ZrNbSn2Se8 (Pm)

ZrNbSn2Se8 was derived from ZrNbSn2S8 (Pm; itself made from SnS2 by substitution) by replacing S by Se.

Method
The geometry is from r2SCAN+D3(BJ) (VASP, 450 eV cutoff) under symmetry constraints. Single-point runs followed with the hybrid HSE06+D3(BJ) (VASP). Values from rev-vdW-DF2 (VASP) follow a separate relaxation.

Computing times, on virtual CPUs of a shared Intel Xeon server
Method | k-points | One run
r2SCAN+D3(BJ) (VASP) | 5×10×3 | 3.6 min on 8 CPUs
rev-vdW-DF2 (VASP) | 5×10×3 | 2.2 min on 12 CPUs
HSE06+D3(BJ) (VASP) | 6×10×4 | 2.4 h on 16 CPUs
One run is the wall time to compute the 12-atom cell from scratch, at fixed geometry with those k-points, plus any analysis of its bands, orbitals and charges, which differs between methods. HSE06+D3(BJ) (VASP) takes its exact exchange from every second k-point along each axis.

HSE06+D3(BJ) tends to make a metal's bands too wide and its moments too large, so a GGA is often nearer to measurement. The density of states is a broadened average over interpolated bands, and can be 20% or more from the value at the Fermi level itself.

Properties
Property | r2SCAN+D3(BJ) | HSE06+D3(BJ) | rev-vdW-DF2
Formation energy (eV/atom) | −0.793 | n/a | −0.668
Volume per atom (Å³) | 25.72 | n/a | 25.68
Density of states within 0.4 eV of E_F (states/eV per atom) | 0.24 | 0.17 | 0.32

It has no band gap in r2SCAN+D3(BJ), and the states at the Fermi level are mainly Nb d and Se p. It has none in HSE06+D3(BJ) either.

Structure
The crystal is monoclinic (Pm). Its primitive cell in POSCAR format:
ZrNbSn2Se8
1.0
6.7191 0 0.0059
0 3.7364 0
0.0128 0 12.2916
Se Zr Nb Sn
8 1 1 2
Direct
0.1723 0.5 0.7524
0.332 0 0.2513
0.0212 0 0.0059
0.0065 0 0.4957
0.6698 0 0.7524
0.8413 0.5 0.2482
0.4637 0.5 0.9985
0.4983 0.5 0.4955
0.3376 0 0.626
0.1554 0.5 0.1441
0.8352 0.5 0.6226
0.6668 0 0.1074